Relaxed structures: Pt2Si3

In Pt2Si3, every Si atom was replaced by Al, Cu or Sn. Each began in the structure of Pt2Si3, and the atoms and the lattice relaxed within its symmetry.

Pt2Al3 (P63/mmc), relaxed in PBE:
{"group": "P6_3/mmc", "cell": {"a": 3.967, "c": 12.788}, "sites": [["Al", "2b", 0, 0, 0.25], ["Al", "4f", "1/3", "2/3", 0.5622], ["Pt", "4f", "1/3", "2/3", 0.14]]}

Pt2Sn3 (P63/mmc), relaxed in PBE:
{"group": "P6_3/mmc", "cell": {"a": 4.42, "c": 13.202}, "sites": [["Pt", "4f", "1/3", "2/3", 0.1433], ["Sn", "2b", 0, 0, 0.25], ["Sn", "4f", "1/3", "2/3", 0.5717]]}

Pt2Al3 (P63/mmc), held on the lattice of Pt2Si3, relaxed in PBE:
{"group": "P6_3/mmc", "cell": {"a": 3.94, "c": 12.101}, "sites": [["Al", "2b", 0, 0, 0.25], ["Al", "4f", "1/3", "2/3", 0.566], ["Pt", "4f", "1/3", "2/3", 0.1392]]}
